Relaxed structures: PtCoO2

In PtCoO2, every Co atom was replaced by Mn or Cu. Each began in the structure of PtCoO2, and the atoms and the lattice relaxed within its symmetry.

PtMnO2 (R-3m), spin-polarized, unstable to distortion according to a learned potential, relaxed in PBEsol (VASP) (doubtful):
{"group": "R-3m", "cell": {"a": 2.789, "c": 18.405}, "sites": [["Mn", "3a", 0, 0, 0], ["O", "6c", 0, 0, 0.3907], ["Pt", "3b", 0, 0, 0.5]]}

PtCuO2 (R-3m), relaxed in PBEsol (VASP):
{"group": "R-3m", "cell": {"a": 2.894, "c": 18.023}, "sites": [["Cu", "3a", 0, 0, 0], ["O", "6c", 0, 0, 0.3927], ["Pt", "3b", 0, 0, 0.5]]}

PtMnO2 (R-3m), held on the lattice of PtCoO2, spin-polarized, relaxed in r2SCAN (VASP):
{"group": "R-3m", "cell": {"a": 2.824, "c": 17.843}, "sites": [["Mn", "3a", 0, 0, 0], ["O", "6c", 0, 0, 0.3907], ["Pt", "3b", 0, 0, 0.5]]}

PtMnO2 (R-3m), held on the lattice of PtCoO2, spin-polarized, relaxed in PBEsol (VASP) (doubtful):
{"group": "R-3m", "cell": {"a": 2.807, "c": 17.732}, "sites": [["Mn", "3a", 0, 0, 0], ["O", "6c", 0, 0, 0.3896], ["Pt", "3b", 0, 0, 0.5]]}
